Relaxed structures: V3Fe

In V3Fe, one Fe atom in 8 was replaced by Al, Cr or Mn. All runs used one cell of 32 atoms, in which the atoms and the lattice relaxed.

V3Fe (Pm-3n), relaxed in HSE12s:
{"group": "Pm-3n", "cell": {"a": 4.562}, "sites": [["Fe", "2a", 0, 0, 0], ["V", "6c", 0, 0.5, 0.25]]}

Al substituting for Fe in V3Fe (Pm-3n), 1 in 8, relaxed in r2SCAN:
{"group": "Im-3", "cell": {"a": 9.272}, "sites": [["Al", "2a", 0, 0, 0], ["Fe", "6b", 0, 0, 0.5], ["Fe", "8c", 0.25, 0.25, 0.25], ["V", "24g", 0, 0.2498, 0.3753], ["V", "24g", 0, 0.2561, 0.1273]]}

Al substituting for Fe in V3Fe (Pm-3n), 1 in 8, relaxed in PBEsol:
{"group": "Im-3", "cell": {"a": 9.22}, "sites": [["Al", "2a", 0, 0, 0], ["Fe", "6b", 0, 0, 0.5], ["Fe", "8c", 0.25, 0.25, 0.25], ["V", "24g", 0, 0.2499, 0.3752], ["V", "24g", 0, 0.256, 0.1274]]}

Al substituting for Fe in V3Fe (Pm-3n), 1 in 8, relaxed in HSE06:
{"group": "Im-3", "cell": {"a": 9.21}, "sites": [["Al", "2a", 0, 0, 0], ["Fe", "6b", 0, 0, 0.5], ["Fe", "8c", 0.25, 0.25, 0.25], ["V", "24g", 0, 0.2501, 0.3752], ["V", "24g", 0, 0.2572, 0.1267]]}

Al substituting for Fe in V3Fe (Pm-3n), 1 in 8, relaxed in HSE12s:
{"group": "Im-3", "cell": {"a": 9.179}, "sites": [["Al", "2a", 0, 0, 0], ["Fe", "6b", 0, 0, 0.5], ["Fe", "8c", 0.25, 0.25, 0.25], ["V", "24g", 0, 0.2503, 0.3753], ["V", "24g", 0, 0.2573, 0.1265]]}

Cr substituting for Fe in V3Fe (Pm-3n), 1 in 8, relaxed in r2SCAN:
{"group": "Im-3", "cell": {"a": 9.246}, "sites": [["Cr", "2a", 0, 0, 0], ["Fe", "6b", 0, 0, 0.5], ["Fe", "8c", 0.25, 0.25, 0.25], ["V", "24g", 0, 0.2496, 0.3763], ["V", "24g", 0, 0.2504, 0.1266]]}

Cr substituting for Fe in V3Fe (Pm-3n), 1 in 8, relaxed in PBEsol:
{"group": "Im-3", "cell": {"a": 9.194}, "sites": [["Cr", "2a", 0, 0, 0], ["Fe", "6b", 0, 0, 0.5], ["Fe", "8c", 0.25, 0.25, 0.25], ["V", "24g", 0, 0.2498, 0.376], ["V", "24g", 0, 0.2506, 0.1262]]}

Cr substituting for Fe in V3Fe (Pm-3n), 1 in 8, relaxed in HSE06:
{"group": "Im-3", "cell": {"a": 9.178}, "sites": [["Cr", "2a", 0, 0, 0], ["Fe", "6b", 0, 0, 0.5], ["Fe", "8c", 0.25, 0.25, 0.25], ["V", "24g", 0, 0.2491, 0.3774], ["V", "24g", 0, 0.2496, 0.1277]]}

Cr substituting for Fe in V3Fe (Pm-3n), 1 in 8, relaxed in HSE12s:
{"group": "Im-3", "cell": {"a": 9.141}, "sites": [["Cr", "2a", 0, 0, 0], ["Fe", "6b", 0, 0, 0.5], ["Fe", "8c", 0.25, 0.25, 0.25], ["V", "24g", 0, 0.2488, 0.3778], ["V", "24g", 0, 0.2495, 0.1281]]}

Mn substituting for Fe in V3Fe (Pm-3n), 1 in 8, relaxed in r2SCAN:
{"group": "Im-3", "cell": {"a": 9.235}, "sites": [["Fe", "6b", 0, 0, 0.5], ["Fe", "8c", 0.25, 0.25, 0.25], ["Mn", "2a", 0, 0, 0], ["V", "24g", 0, 0.2499, 0.3755], ["V", "24g", 0, 0.2499, 0.1254]]}

Mn substituting for Fe in V3Fe (Pm-3n), 1 in 8, relaxed in PBEsol:
{"group": "Im-3", "cell": {"a": 9.184}, "sites": [["Fe", "6b", 0, 0, 0.5], ["Fe", "8c", 0.25, 0.25, 0.25], ["Mn", "2a", 0, 0, 0], ["V", "24g", 0, 0.25, 0.1253], ["V", "24g", 0, 0.25, 0.3754]]}

Mn substituting for Fe in V3Fe (Pm-3n), 1 in 8, relaxed in HSE06:
{"group": "Im-3", "cell": {"a": 9.165}, "sites": [["Fe", "6b", 0, 0, 0.5], ["Fe", "8c", 0.25, 0.25, 0.25], ["Mn", "2a", 0, 0, 0], ["V", "24g", 0, 0.2499, 0.1254], ["V", "24g", 0, 0.25, 0.3756]]}

Mn substituting for Fe in V3Fe (Pm-3n), 1 in 8, relaxed in HSE12s:
{"group": "Im-3", "cell": {"a": 9.128}, "sites": [["Fe", "6b", 0, 0, 0.5], ["Fe", "8c", 0.25, 0.25, 0.25], ["Mn", "2a", 0, 0, 0], ["V", "24g", 0, 0.2501, 0.1253], ["V", "24g", 0, 0.2503, 0.3755]]}
